CdHg2ZnTe4 (R3m)

The starting structure is that of CdTe (F-43m), with 1/2 of the Cd replaced by Hg and 1/4 of the Cd replaced by Zn in one ordered arrangement.

r2SCAN: meta-GGA DFT (our DFT code), gave the structure
HSE06: hybrid DFT (our DFT code), at the r2SCAN geometry

Computing times, on virtual CPUs of a shared AMD EPYC server
Method | k-points | One run
r2SCAN (our DFT code) | 7×7×7 | 2.8 min on 1 CPU
HSE06 (our DFT code) | 4×4×4 | 58 s on 4 CPUs
CAM-B3LYP+SOC (our DFT code) | 4×4×4 | 6.4 min on 12 CPUs
One run is the wall time to compute the 8-atom cell from scratch, at fixed geometry with those k-points, plus any analysis of its bands, orbitals and charges, which differs between methods.

Spin-orbit coupling is left out of the properties listed below, though the crystal holds Hg and Te. For the thermal conductivity, force constants were fitted to randomly displaced supercells, with k-meshes of their own, for the phonons' Boltzmann equation with three-phonon, four-phonon and isotope scattering. The crystal is perfect, ordered and at its 0 K volume, and conduction and scattering by electrons are left out. With r2SCAN or PBEsol, half of about 90 measured crystals came within a fifth and nine in ten within a factor of 2, not counting the softest and most anharmonic, for which no value is given. Heat that tunnels between modes is added, by Wigner's formula. Where a gap was too narrow for Born charges, long-range dipole forces are left out, which in tests changed a value by up to about 10%. A random alloy can conduct several times less than an ordered one, and tens of times less if its masses differ widely. A learned potential lacks long-range dipole forces, and is typically 10 to 25% from DFT.

The crystal is trigonal, R3m (No. 160, hexagonal axes), with a = 4.563 Å, c = 44.808 Å. Its sites are Zn 3a (0, 0, 0.0003); Cd 3a (0, 0, 0.7473); Te 3a (0, 0, 0.9413), 3a (0, 0, 0.1890), 3a (0, 0, 0.4364), 3a (0, 0, 0.6840); Hg 3a (0, 0, 0.2520), 3a (0, 0, 0.4997).

Band gap (eV): r2SCAN gives 0.17, HSE06 gives 0.58
Formation energy (eV/atom): r2SCAN gives −0.364
Volume per atom (Å³): r2SCAN gives 33.67
Mean lattice thermal conductivity at 300 K (W/(m K)): r2SCAN gives 1.15

The r2SCAN gap is so narrow that the bands may be crossed or inverted. With a new fit of force constants to other supercells, with denser k-meshes, and a denser mesh of phonons, r2SCAN gives a mean lattice thermal conductivity at 300 K of 1.29 W/(m K). CAM-B3LYP typically makes a semiconductor's gap 2.5 eV too wide. The hybrid CAM-B3LYP+SOC in our DFT code disagrees on the band gap, giving 2.37 eV. PBEsol in our DFT code disagrees on the mean lattice thermal conductivity at 300 K, giving 1.67 W/(m K). mBJ in the program VASP has no result, as it failed a test of convergence.

At 0 K, r2SCAN finds no imaginary vibration at the zone centre, though the machine-learned potential PET-OMAD-S finds a vibration that is very soft or unstable.